Tetragonal In2NiH4 from first principles

In2NiH4 was derived from In2CoF4 (I4/mmm; itself made from Tl2CoF4 by substitution) by replacing Co by Fe, then replacing Fe by Ni, then replacing F by H.

How was it computed?
Structure relaxed by PBEsol in a DFT program.

Computing times, on virtual CPUs of a shared Intel Xeon (Granite Rapids) server
Method | k-points | One run
PBEsol | 10×10×10 | 33 s on 1 CPU
HSE06 | 6×6×6 | 3.7 min on 1 CPU
One run is the wall time to compute the 7-atom cell from scratch, at fixed geometry with those k-points, plus any analysis of its bands, orbitals and charges, which differs between methods.

The properties listed below are for a state with no moment on Ni. The density of states is a broadened average over interpolated bands, and can be 20% or more from the value at the Fermi level itself.

What does the calculation predict?
Property | PBEsol
Formation energy (eV/atom) | 0.128
Volume per atom (Å³) | 11.13
Density of states at E_F (states/eV per atom) | 0.17

It has no band gap in PBEsol.

What is known of its stability?
In PBEsol it is unstable against its elements.

Where are the atoms?
{"space_group": "I4/mmm (No. 139)", "abc_angstrom": [3.398, 3.398, 13.492], "angles": [90, 90, 90], "sites": [["H", "4e", 0, 0, 0.1158], ["H", "4c", 0, 0.5, 0], ["Ni", "2a", 0, 0, 0], ["In", "4e", 0, 0, 0.3507]]}